Relaxed structures: PdAg3

Films of PdAg3 with (11-20) faces were cut to different thicknesses. Each has the bulk's composition, and bare surfaces. The in-plane lattice was held at the bulk's, and all atoms relaxed.

PdAg3 (P-6m2), relaxed in r2SCAN (VASP):
{"group": "P-6m2", "cell": {"a": 2.852, "c": 9.465}, "sites": [["Ag", "1e", "2/3", "1/3", 0], ["Ag", "2h", "1/3", "2/3", 0.2558], ["Pd", "1f", "2/3", "1/3", 0.5]]}

The (11-20) surface of PdAg3 (P-6m2), 4.2 Å film, relaxed in r2SCAN (VASP):
12
Lattice="9.4652 0 0 0 4.939 0 0 0 15.8145" pbc="T T F"
Ag 2.419 0.787 6.515
Ag 7.046 0.787 6.515
Ag 0 4.142 6.503
Pd 4.733 4.176 6.614
Ag 0 1.655 7.907
Pd 4.733 1.701 7.907
Ag 2.384 3.248 7.907
Ag 7.082 3.248 7.907
Pd 4.733 4.176 9.2
Ag 2.419 0.787 9.299
Ag 7.046 0.787 9.299
Ag 0 4.142 9.312

The (11-20) surface of PdAg3 (P-6m2), 5.6 Å film, relaxed in r2SCAN (VASP):
16
Lattice="9.4652 0 0 0 4.939 0 0 0 17.2217" pbc="T T F"
Ag 2.455 0.79 6.538
Ag 7.01 0.79 6.538
Ag 0 4.158 6.557
Pd 4.733 4.159 6.609
Ag 0 1.66 7.808
Ag 2.406 3.268 7.821
Ag 7.06 3.268 7.821
Pd 4.733 1.662 7.909
Pd 4.733 4.132 9.312
Ag 2.406 0.799 9.401
Ag 7.06 0.799 9.401
Ag 0 4.129 9.414
Pd 4.733 1.69 10.613
Ag 0 1.688 10.665
Ag 2.455 3.259 10.684
Ag 7.01 3.259 10.684

The (11-20) surface of PdAg3 (P-6m2), 7.0 Å film, relaxed in r2SCAN (VASP):
20
Lattice="9.4652 0 0 0 4.939 0 0 0 18.6289" pbc="T T F"
Ag 2.418 0.797 6.497
Ag 7.047 0.797 6.497
Ag 0 4.123 6.466
Pd 4.733 4.199 6.687
Ag 0 1.62 7.815
Ag 2.377 3.268 7.827
Ag 7.089 3.268 7.827
Pd 4.733 1.701 7.907
Ag 2.401 0.824 9.314
Ag 7.064 0.824 9.314
Ag 0 4.065 9.314
Pd 4.733 4.132 9.314
Pd 4.733 1.701 10.722
Ag 0 1.62 10.814
Ag 2.377 3.268 10.802
Ag 7.089 3.268 10.802
Pd 4.733 4.199 11.942
Ag 2.418 0.797 12.132
Ag 7.047 0.797 12.132
Ag 0 4.123 12.163

The (11-20) surface of PdAg3 (P-6m2), 7.0 Å film, relaxed in PBEsol (VASP):
20
Lattice="9.3567 0 0 0 4.875 0 0 0 18.6289" pbc="T T F"
Ag 2.387 0.785 6.535
Ag 6.97 0.785 6.535
Ag 0 4.072 6.51
Pd 4.678 4.143 6.716
Ag 0 1.601 7.848
Pd 4.678 1.681 7.929
Ag 2.347 3.225 7.854
Ag 7.009 3.225 7.854
Ag 2.369 0.809 9.314
Ag 6.987 0.809 9.314
Ag 0 4.019 9.314
Pd 4.678 4.081 9.314
Pd 4.678 1.681 10.7
Ag 0 1.601 10.781
Ag 2.347 3.225 10.775
Ag 7.009 3.225 10.775
Pd 4.678 4.143 11.912
Ag 2.387 0.785 12.094
Ag 6.97 0.785 12.094
Ag 0 4.072 12.119

The (11-20) surface of PdAg3 (P-6m2), 8.4 Å film, relaxed in r2SCAN (VASP):
24
Lattice="9.4652 0 0 0 4.939 0 0 0 20.0362" pbc="T T F"
Ag 2.428 0.79 6.507
Ag 7.037 0.79 6.507
Ag 0 4.141 6.498
Pd 4.733 4.211 6.694
Ag 0 1.647 7.794
Ag 2.38 3.256 7.806
Ag 7.085 3.256 7.806
Pd 4.733 1.713 7.927
Ag 2.398 0.809 9.315
Ag 7.067 0.809 9.315
Ag 0 4.075 9.315
Pd 4.733 4.137 9.342
Ag 0 1.606 10.721
Pd 4.733 1.667 10.694
Ag 2.398 3.279 10.721
Ag 7.067 3.279 10.721
Pd 4.733 4.182 12.109
Ag 2.38 0.786 12.23
Ag 7.085 0.786 12.23
Ag 0 4.116 12.242
Pd 4.733 1.741 13.342
Ag 0 1.671 13.539
Ag 2.428 3.26 13.529
Ag 7.037 3.26 13.529

The (11-20) surface of PdAg3 (P-6m2), 8.4 Å film, relaxed in PBEsol (VASP):
24
Lattice="9.3567 0 0 0 4.875 0 0 0 20.0362" pbc="T T F"
Ag 2.396 0.78 6.55
Ag 6.961 0.78 6.55
Ag 0 4.085 6.539
Pd 4.678 4.152 6.733
Ag 0 1.623 7.832
Ag 2.351 3.215 7.842
Ag 7.006 3.215 7.842
Pd 4.678 1.69 7.951
Ag 2.367 0.799 9.323
Ag 6.989 0.799 9.323
Ag 0 4.027 9.321
Pd 4.678 4.085 9.351
Ag 0 1.59 10.715
Pd 4.678 1.648 10.686
Ag 2.367 3.236 10.713
Ag 6.989 3.236 10.713
Pd 4.678 4.128 12.085
Ag 2.351 0.778 12.194
Ag 7.006 0.778 12.194
Ag 0 4.06 12.205
Pd 4.678 1.714 13.303
Ag 0 1.648 13.497
Ag 2.396 3.218 13.486
Ag 6.961 3.218 13.486
